Relaxed structures: Ru3Pt2Ag

Biaxial strain was applied to Ru3Pt2Ag in the (001) plane. Positive strain is tensile. Indices refer to the conventional cell of the ordered crystal (Cm). The atoms and the rest of the lattice relaxed, so that the only stress is the imposed one.

Ru3Pt2Ag (Cm), -1% biaxial strain in the (001) plane, relaxed in r2SCAN (VASP):
{"group": "Cm", "cell": {"a": 14.213, "b": 2.697, "c": 4.813, "beta": 108.99}, "sites": [["Ag", "2a", 0.17, 0.5, 0.0077], ["Pt", "2a", 0.1657, 0, 0.5055], ["Pt", "2a", 0.496, 0.5, 0.9894], ["Ru", "2a", 0.3385, 0.5, 0.5195], ["Ru", "2a", 0.3389, 0, 0.0026], ["Ru", "2a", 0.4909, 0, 0.4752]]}

Ru3Pt2Ag (Cm), -1% biaxial strain in the (001) plane, relaxed in PBEsol (VASP):
{"group": "Cm", "cell": {"a": 14.097, "b": 2.681, "c": 4.769, "beta": 108.98}, "sites": [["Ag", "2a", 0.1693, 0.5, 0.007], ["Pt", "2a", 0.1663, 0, 0.5061], ["Pt", "2a", 0.4958, 0.5, 0.9899], ["Ru", "2a", 0.3382, 0, 0.0038], ["Ru", "2a", 0.3383, 0.5, 0.5155], ["Ru", "2a", 0.4921, 0, 0.4777]]}

Ru3Pt2Ag (Cm), -0.5% biaxial strain in the (001) plane, relaxed in r2SCAN (VASP):
{"group": "Cm", "cell": {"a": 14.285, "b": 2.711, "c": 4.8, "beta": 109.19}, "sites": [["Ag", "2a", 0.1698, 0.5, 0.0068], ["Pt", "2a", 0.1658, 0, 0.5048], ["Pt", "2a", 0.4958, 0.5, 0.9911], ["Ru", "2a", 0.3387, 0.5, 0.5183], ["Ru", "2a", 0.3391, 0, 0.002], ["Ru", "2a", 0.4908, 0, 0.4771]]}

Ru3Pt2Ag (Cm), -0.5% biaxial strain in the (001) plane, relaxed in PBEsol (VASP):
{"group": "Cm", "cell": {"a": 14.168, "b": 2.695, "c": 4.757, "beta": 109.19}, "sites": [["Ag", "2a", 0.1692, 0.5, 0.0061], ["Pt", "2a", 0.1664, 0, 0.5054], ["Pt", "2a", 0.4956, 0.5, 0.9914], ["Ru", "2a", 0.3384, 0, 0.0032], ["Ru", "2a", 0.3385, 0.5, 0.5144], ["Ru", "2a", 0.492, 0, 0.4794]]}

Ru3Pt2Ag (Cm), +0.5% biaxial strain in the (001) plane, relaxed in r2SCAN (VASP):
{"group": "Cm", "cell": {"a": 14.39, "b": 2.738, "c": 4.777, "beta": 109.14}, "sites": [["Ag", "2a", 0.3305, 0, 0.6661], ["Pt", "2a", 0.0046, 0, 0.0035], ["Pt", "2a", 0.3339, 0.5, 0.1715], ["Ru", "2a", 0.0095, 0.5, 0.4995], ["Ru", "2a", 0.1606, 0.5, 0.3217], ["Ru", "2a", 0.1609, 0, 0.8377]]}

Ru3Pt2Ag (Cm), +0.5% biaxial strain in the (001) plane, relaxed in PBEsol (VASP):
{"group": "Cm", "cell": {"a": 14.271, "b": 2.722, "c": 4.735, "beta": 109.12}, "sites": [["Ag", "2a", 0.1689, 0.5, 0.3334], ["Pt", "2a", 0.1666, 0, 0.8291], ["Pt", "2a", 0.4952, 0.5, 0.996], ["Ru", "2a", 0.3387, 0, 0.6753], ["Ru", "2a", 0.3388, 0.5, 0.1654], ["Ru", "2a", 0.4917, 0, 0.5008]]}

Ru3Pt2Ag (Cm), +1% biaxial strain in the (001) plane, relaxed in r2SCAN (VASP):
{"group": "Cm", "cell": {"a": 14.408, "b": 2.752, "c": 4.765, "beta": 108.72}, "sites": [["Ag", "2a", 0.3306, 0, 0.6657], ["Pt", "2a", 0.0049, 0, 0.0055], ["Pt", "2a", 0.3337, 0.5, 0.1707], ["Ru", "2a", 0.0097, 0.5, 0.5015], ["Ru", "2a", 0.1605, 0.5, 0.3206], ["Ru", "2a", 0.1606, 0, 0.836]]}

Ru3Pt2Ag (Cm), +1% biaxial strain in the (001) plane, relaxed in PBEsol (VASP):
{"group": "Cm", "cell": {"a": 14.291, "b": 2.736, "c": 4.723, "beta": 108.71}, "sites": [["Ag", "2a", 0.1688, 0.5, 0.3338], ["Pt", "2a", 0.1667, 0, 0.8299], ["Pt", "2a", 0.495, 0.5, 0.9942], ["Ru", "2a", 0.3388, 0, 0.6763], ["Ru", "2a", 0.3391, 0.5, 0.1669], ["Ru", "2a", 0.4916, 0, 0.4989]]}

Ru3Pt2Ag (Cm), +1% biaxial strain in the (001) plane, other dimensions held, relaxed in r2SCAN (VASP):
{"group": "Cm", "cell": {"a": 14.46, "b": 2.752, "c": 4.794, "beta": 109.11}, "sites": [["Ag", "2a", 0.3303, 0, 0.6659], ["Pt", "2a", 0.0048, 0, 0.0043], ["Pt", "2a", 0.3339, 0.5, 0.1714], ["Ru", "2a", 0.0101, 0.5, 0.5], ["Ru", "2a", 0.1603, 0.5, 0.3199], ["Ru", "2a", 0.1606, 0, 0.8385]]}

Ru3Pt2Ag (Cm), +1% biaxial strain in the (001) plane, other dimensions held, relaxed in PBEsol (VASP):
{"group": "Cm", "cell": {"a": 14.34, "b": 2.736, "c": 4.751, "beta": 109.08}, "sites": [["Ag", "2a", 0.1691, 0.5, 0.3335], ["Pt", "2a", 0.1666, 0, 0.8291], ["Pt", "2a", 0.495, 0.5, 0.9954], ["Ru", "2a", 0.339, 0, 0.6768], ["Ru", "2a", 0.3391, 0.5, 0.1649], ["Ru", "2a", 0.4912, 0, 0.5004]]}
